Computed properties of HfTiAl6 (P-6m2)

This crystal was modelled from ScTiAl6 (P-6m2) by replacing Sc by Hf.

The geometry is from r2SCAN (our DFT code, 500 eV cutoff) under symmetry constraints. Values from the hybrid HSE06 (our DFT code) and PBEsol (our DFT code) follow a separate relaxation.

Computing times, on virtual CPUs of a shared AMD EPYC server
Method | k-points | One run
r2SCAN (our DFT code) | 8×8×8 | 57 s on 1 CPU
PBEsol (our DFT code) | 8×8×8 | 30 s on 1 CPU
r2SCAN+D3(BJ) (our DFT code) | 8×8×8 | 38 s on 1 CPU
MS1 (VASP) | 8×8×8 | not given
HSE06 (our DFT code) | 7×7×7 | 80 s on 4 CPUs
PBEsol+DMFT (w2dynamics) | 8×8×8 | not given
One run is the wall time to compute the 8-atom cell from scratch, at fixed geometry with those k-points, plus any analysis of its bands, orbitals and charges, which differs between methods. DMFT's k-points and times are for primitive cells, which can have fewer atoms, and one run covers its bands and all the iterations of its loop.

The resistivity is only the part that phonons cause in a perfect, ordered crystal, by the Boltzmann equation with harmonic phonons and no thermal expansion. In tests, half of 74 compounds measured 1.1 to 2 times r2SCAN's value, or 1.2 to 2.1 times PBEsol's, in part from their defects. A quarter measured more, carbides often several times as much, and a few about a third less than was computed. Spin-orbit coupling is left out, and can matter with Hf: in tests with Ta, W, Re, Ir and Pt, leaving it out put the resistivity 4 to 36% low. The mean over directions is the inverse of the mean conductivity, and is near a polycrystal's value. HSE06 tends to make a metal's bands too wide and its moments too large, so a GGA is often nearer to measurement.

{"space_group": "P-6m2 (No. 187)", "abc_angstrom": [5.639, 5.639, 4.725], "angles": [90, 90, 120], "sites": [["Al", "3j", 0.168, 0.336, 0], ["Al", "3k", 0.0089, 0.5044, 0.5], ["Hf", "1e", 0.6667, 0.3333, 0], ["Ti", "1b", 0, 0, 0.5]]}

At 0 K, r2SCAN finds no imaginary vibration in a supercell of 96 atoms.

Method | Formation energy (eV/atom) | Volume per atom (Å³) | Resistivity from phonons at 300 K (mean over directions), in μΩ cm | Bulk modulus (GPa)
r2SCAN | −0.341 | 16.26 | 26.6 | n/a
HSE06 | −0.333 | 16.38 | n/a | n/a
PBEsol | −0.319 | 16.18 | 24.1 | 108

It has no band gap in r2SCAN, and the states at the Fermi level are mainly Ti d, Al p and Hf d. It has none in HSE06 either. Dynamical mean-field theory (PBEsol+DMFT in w2dynamics; U = 3.7 eV and J = 0.57 eV on Ti d) describes the paramagnet at 600 K. Such results depend on U and J. The paramagnet is a Fermi liquid. It has a mass enhancement of 1.1 and no large unscreened d moment.